Relaxed structures: Zn2AlNO2

In Zn2AlNO2, every Zn atom was replaced by Mg, Ca or Cd. Each began in the structure of Zn2AlNO2, and the atoms and the lattice relaxed within its symmetry.

Zn2AlNO2 (Cmc21), relaxed in PBEsol+D3(BJ) (GPAW):
{"group": "Cmc2_1", "cell": {"a": 9.421, "b": 5.497, "c": 5.147}, "sites": [["Al", "4a", 0, 0.3397, 0.0038], ["N", "4a", 0, 0.3527, 0.3613], ["O", "8b", 0.1566, 0.1744, 0.8946], ["Zn", "8b", 0.1595, 0.1754, 0.5016]]}

Zn2AlNO2 (Cmc21), relaxed in r2SCAN+D3(BJ) (our DFT code):
{"group": "Cmc2_1", "cell": {"a": 9.43, "b": 5.512, "c": 5.152}, "sites": [["Al", "4a", 0, 0.3405, 0.0041], ["N", "4a", 0, 0.3546, 0.3601], ["O", "8b", 0.1552, 0.1759, 0.8959], ["Zn", "8b", 0.1595, 0.175, 0.5008]]}

Zn2AlNO2 (Cmc21), relaxed in MS1 (VASP):
{"group": "Cmc2_1", "cell": {"a": 9.522, "b": 5.55, "c": 5.198}, "sites": [["Al", "4a", 0, 0.3391, 0.0055], ["N", "4a", 0, 0.3575, 0.36], ["O", "8b", 0.1544, 0.1757, 0.8976], ["Zn", "8b", 0.1583, 0.1788, 0.4985]]}

Zn2AlNO2 (Cmc21), relaxed in PBE0 (VASP):
{"group": "Cmc2_1", "cell": {"a": 9.499, "b": 5.55, "c": 5.176}, "sites": [["Al", "4a", 0, 0.3411, 0.004], ["N", "4a", 0, 0.356, 0.3592], ["O", "8b", 0.1544, 0.1767, 0.8971], ["Zn", "8b", 0.1591, 0.1756, 0.5001]]}

Zn2AlNO2 (Cmc21), relaxed in LDA (CP2K):
{"group": "Cmc2_1", "cell": {"a": 9.365, "b": 5.471, "c": 5.136}, "sites": [["Al", "4a", 0, 0.3404, 0.0042], ["N", "4a", 0, 0.3542, 0.3596], ["O", "8b", 0.1556, 0.1754, 0.8948], ["Zn", "8b", 0.1592, 0.1755, 0.502]]}

Mg2AlNO2 (Cmc21), relaxed in PBEsol (our DFT code) (doubtful: two programs disagree under PBEsol):
{"group": "Cmc2_1", "cell": {"a": 9.543, "b": 5.621, "c": 5.136}, "sites": [["Al", "4a", 0, 0.3447, 0.0015], ["Mg", "8b", 0.1636, 0.1688, 0.5018], ["N", "4a", 0, 0.3542, 0.36], ["O", "8b", 0.1555, 0.175, 0.8963]]}

Mg2AlNO2 (Cmc21), relaxed in r2SCAN+D3(BJ) (our DFT code):
{"group": "Cmc2_1", "cell": {"a": 9.487, "b": 5.587, "c": 5.105}, "sites": [["Al", "4a", 0, 0.3448, 0.0019], ["Mg", "8b", 0.1637, 0.1685, 0.5016], ["N", "4a", 0, 0.354, 0.3603], ["O", "8b", 0.1555, 0.1751, 0.8961]]}

Mg2AlNO2 (Cmc21), relaxed in MS1 (VASP):
{"group": "Cmc2_1", "cell": {"a": 9.542, "b": 5.614, "c": 5.139}, "sites": [["Al", "4a", 0, 0.345, 0.0019], ["Mg", "8b", 0.1635, 0.169, 0.5019], ["N", "4a", 0, 0.3545, 0.3596], ["O", "8b", 0.1554, 0.1751, 0.8962]]}

Mg2AlNO2 (Cmc21), relaxed in PBE0 (VASP):
{"group": "Cmc2_1", "cell": {"a": 9.516, "b": 5.6, "c": 5.12}, "sites": [["Al", "4a", 0, 0.3449, 0.0017], ["Mg", "8b", 0.1634, 0.1689, 0.5017], ["N", "4a", 0, 0.3547, 0.3596], ["O", "8b", 0.1553, 0.1753, 0.8964]]}

Mg2AlNO2 (Cmc21), relaxed in HSE06 (VASP):
{"group": "Cmc2_1", "cell": {"a": 9.518, "b": 5.601, "c": 5.123}, "sites": [["Al", "4a", 0, 0.3449, 0.0017], ["Mg", "8b", 0.1634, 0.1689, 0.5018], ["N", "4a", 0, 0.3545, 0.3596], ["O", "8b", 0.1554, 0.1752, 0.8963]]}

Mg2AlNO2 (Cmc21), relaxed in LDA (CP2K):
{"group": "Cmc2_1", "cell": {"a": 9.475, "b": 5.582, "c": 5.119}, "sites": [["Al", "4a", 0, 0.3452, 0.0018], ["Mg", "8b", 0.1633, 0.1692, 0.5023], ["N", "4a", 0, 0.356, 0.3578], ["O", "8b", 0.155, 0.1754, 0.8967]]}

Ca2AlNO2 (Cmc21), relaxed in PBEsol (our DFT code):
{"group": "Cmc2_1", "cell": {"a": 10.361, "b": 6.14, "c": 5.465}, "sites": [["Al", "4a", 0, 0.3472, 0.9984], ["Ca", "8b", 0.16, 0.1818, 0.497], ["N", "4a", 0, 0.3895, 0.3324], ["O", "8b", 0.1416, 0.1781, 0.9164]]}

Ca2AlNO2 (Cmc21), relaxed in r2SCAN+D3(BJ) (our DFT code):
{"group": "Cmc2_1", "cell": {"a": 10.352, "b": 6.133, "c": 5.463}, "sites": [["Al", "4a", 0, 0.3463, 0.9981], ["Ca", "8b", 0.1595, 0.1839, 0.4968], ["N", "4a", 0, 0.3936, 0.3291], ["O", "8b", 0.1408, 0.1773, 0.9185]]}

Ca2AlNO2 (Cmc21), relaxed in MS1 (VASP):
{"group": "Cmc2_1", "cell": {"a": 10.481, "b": 6.158, "c": 5.564}, "sites": [["Al", "4a", 0, 0.345, 0.9967], ["Ca", "8b", 0.1586, 0.1888, 0.4999], ["N", "4a", 0, 0.3995, 0.3214], ["O", "8b", 0.1402, 0.176, 0.9199]]}

Ca2AlNO2 (Cmc21), relaxed in PBE0 (VASP):
{"group": "Cmc2_1", "cell": {"a": 10.404, "b": 6.133, "c": 5.515}, "sites": [["Al", "4a", 0, 0.3461, 0.9977], ["Ca", "8b", 0.159, 0.1857, 0.4987], ["N", "4a", 0, 0.3952, 0.326], ["O", "8b", 0.1407, 0.1775, 0.9183]]}

Ca2AlNO2 (Cmc21), relaxed in HSE06 (VASP):
{"group": "Cmc2_1", "cell": {"a": 10.413, "b": 6.137, "c": 5.513}, "sites": [["Al", "4a", 0, 0.3464, 0.9978], ["Ca", "8b", 0.159, 0.1853, 0.4984], ["N", "4a", 0, 0.3947, 0.3266], ["O", "8b", 0.1407, 0.1778, 0.9182]]}

Ca2AlNO2 (Cmc21), relaxed in LDA (CP2K):
{"group": "Cmc2_1", "cell": {"a": 10.292, "b": 6.086, "c": 5.435}, "sites": [["Al", "4a", 0, 0.3466, 0.9983], ["Ca", "8b", 0.1596, 0.1837, 0.4975], ["N", "4a", 0, 0.3923, 0.3297], ["O", "8b", 0.1412, 0.1772, 0.9173]]}

Cd2AlNO2 (Cmc21), relaxed in PBEsol (our DFT code):
{"group": "Cmc2_1", "cell": {"a": 10.136, "b": 5.941, "c": 5.476}, "sites": [["Al", "4a", 0, 0.3437, 0.0024], ["Cd", "8b", 0.1563, 0.1822, 0.4975], ["N", "4a", 0, 0.3826, 0.3387], ["O", "8b", 0.1443, 0.1836, 0.9107]]}

Cd2AlNO2 (Cmc21), relaxed in PBEsol+D3(BJ) (GPAW):
{"group": "Cmc2_1", "cell": {"a": 10.065, "b": 5.909, "c": 5.448}, "sites": [["Al", "4a", 0, 0.3432, 0.0021], ["Cd", "8b", 0.1564, 0.1825, 0.4984], ["N", "4a", 0, 0.3823, 0.3388], ["O", "8b", 0.1452, 0.1818, 0.91]]}

Cd2AlNO2 (Cmc21), relaxed in r2SCAN+D3(BJ) (our DFT code):
{"group": "Cmc2_1", "cell": {"a": 10.122, "b": 5.947, "c": 5.458}, "sites": [["Al", "4a", 0, 0.3443, 0.0023], ["Cd", "8b", 0.1566, 0.182, 0.4968], ["N", "4a", 0, 0.3847, 0.3373], ["O", "8b", 0.1434, 0.1838, 0.9122]]}

Cd2AlNO2 (Cmc21), relaxed in MS1 (VASP):
{"group": "Cmc2_1", "cell": {"a": 10.223, "b": 5.997, "c": 5.516}, "sites": [["Al", "4a", 0, 0.3442, 0.0023], ["Cd", "8b", 0.1556, 0.1832, 0.4968], ["N", "4a", 0, 0.3869, 0.3356], ["O", "8b", 0.1429, 0.1849, 0.9131]]}

Cd2AlNO2 (Cmc21), relaxed in PBE0 (VASP):
{"group": "Cmc2_1", "cell": {"a": 10.188, "b": 5.969, "c": 5.486}, "sites": [["Al", "4a", 0, 0.3448, 0.0021], ["Cd", "8b", 0.1561, 0.1827, 0.4968], ["N", "4a", 0, 0.3846, 0.3369], ["O", "8b", 0.1431, 0.185, 0.9125]]}

Cd2AlNO2 (Cmc21), relaxed in HSE06 (VASP):
{"group": "Cmc2_1", "cell": {"a": 10.197, "b": 5.972, "c": 5.488}, "sites": [["Al", "4a", 0, 0.3449, 0.0022], ["Cd", "8b", 0.1561, 0.1827, 0.4967], ["N", "4a", 0, 0.3844, 0.337], ["O", "8b", 0.1431, 0.185, 0.9125]]}

Cd2AlNO2 (Cmc21), relaxed in LDA (CP2K):
{"group": "Cmc2_1", "cell": {"a": 10.051, "b": 5.902, "c": 5.444}, "sites": [["Al", "4a", 0, 0.3444, 0.0025], ["Cd", "8b", 0.1562, 0.1818, 0.4982], ["N", "4a", 0, 0.3837, 0.3374], ["O", "8b", 0.1438, 0.1842, 0.9107]]}
